Crystal record: EuZnS2 (Pnma)

The starting structure is that of BaCdS2 (Pnma), with Ba replaced by Eu, and Cd replaced by Zn.

VASP relaxed the atoms and the lattice in PBE+U, with PBE PAW potentials (S, Zn, Eu), a 520 eV cutoff, Gaussian smearing of 0.05 eV, U = 6 eV on Eu f and 3×6×2 k-points along the computed cell's own vectors. The spins are collinear and spin–orbit coupling is left out, so no moment has an orbital part. An atom's moment is the part within a sphere round it, so the atoms' moments needn't add up to the cell's. In a test, a search of spin orders like the one below ended with antiparallel spins for three in four known antiferromagnets, and with parallel ones for seven in eight ferromagnets.

Computing times, on virtual CPUs of a shared server
Method | k-points | Work | Runs | Total CPU time
PBE+U (VASP) | 3×6×2 | 1 cell of 16 atoms, relaxed | 5 | 5.8 h
A total includes any relaxation, mostly from another method's geometry, and further runs for band edges, spin states, other properties or references, whose cells and meshes can differ.

The PBE+U formation energy is against the pure elements, each relaxed by the same method. It includes the fitted corrections of Wang et al. (2021) that the Materials Project uses: −0.503 eV for each S. In a test on known compounds, such values lay typically 0.05 eV per atom from measured enthalpies, and over 0.18 in one case of ten. It doesn't show whether the crystal is stable against other compounds.

Net spin moment of the 16-atom cell: PBE+U gives 28.00 μB
Formation energy: PBE+U gives −1.640 eV/atom
Volume: PBE+U gives 22.85 Å³ per atom

In PBE+U the state given has parallel spins, and a gap at the computed k-points. Its spins started with sizes of 7 μB on Eu. The crystal was first relaxed from a start with parallel spins, and two other patterns of signs were then tried at that geometry. The first state is the one given. The nearest other had antiparallel spins that cancel, and lay within 1 meV per atom of Eu of it, above or below. So small a difference leaves the true order open. The relaxation kept the symmetry of the atoms and their starting spins. Any distortions of under 0.02 Å were then averaged out.

The crystal is orthorhombic, Pnma (No. 62), with a = 7.054 Å, b = 3.913 Å, c = 13.244 Å. These and the sites are of the conventional cell, and the computed one has 16 atoms.

Element | Site | Position | Spin moment in PBE+U (μB)
S | 4c | 0.2254, 1/4, 0.5363 | −0.02
S | 4c | 0.4448, 1/4, 0.2675 | −0.03
Zn | 4c | 0.2085, 1/4, 0.1264 | 0.00
Eu | 4c | 0.1691, 3/4, 0.3616 | 6.73